Relaxed structures: TiSi

The outermost plane of Ti on both faces of a (100) film of TiSi was replaced by V, Zr or Hf. The film has 8 atoms in its cell. They relaxed, at the in-plane lattice that an earlier step gave it.

A (100) film of TiSi, about 7 Å thick, relaxed in PBEsol (VASP):
8
Lattice="3.7873 0 0 0 4.1346 0 0 0 18.4219" pbc="T T F"
Ti 0 1.857 6.479
Si 1.894 3.925 6.488
Si 1.894 1.857 8.236
Ti 0 3.925 8.365
Ti 0 1.857 10.057
Si 1.894 3.925 10.186
Si 1.894 1.857 11.934
Ti 0 3.925 11.942

A (100) film of TiSi, about 7 Å thick, with V for the outermost Ti, spin-polarized, relaxed in PBEsol (VASP):
8
Lattice="3.7873 0 0 0 4.1346 0 0 0 18.4817" pbc="T T F"
Si 1.894 3.925 6.576
V 0 1.857 6.709
Si 1.894 1.857 8.271
Ti 0 3.925 8.375
Ti 0 1.857 10.107
Si 1.894 3.925 10.211
V 0 3.925 11.772
Si 1.894 1.857 11.905

A (100) film of TiSi, about 7 Å thick, with Zr for the outermost Ti, relaxed in PBEsol (VASP):
8
Lattice="3.7873 0 0 0 4.1346 0 0 0 18.4817" pbc="T T F"
Zr 0 1.857 6.356
Si 1.894 3.925 6.455
Si 1.894 1.857 8.313
Ti 0 3.925 8.397
Ti 0 1.857 10.085
Si 1.894 3.925 10.169
Si 1.894 1.857 12.027
Zr 0 3.925 12.126

A (100) film of TiSi, about 7 Å thick, with Hf for the outermost Ti, relaxed in PBEsol (VASP):
8
Lattice="3.7873 0 0 0 4.1346 0 0 0 18.4817" pbc="T T F"
Hf 0 1.857 6.374
Si 1.894 3.925 6.428
Si 1.894 1.857 8.318
Ti 0 3.925 8.383
Ti 0 1.857 10.098
Si 1.894 3.925 10.164
Si 1.894 1.857 12.054
Hf 0 3.925 12.108
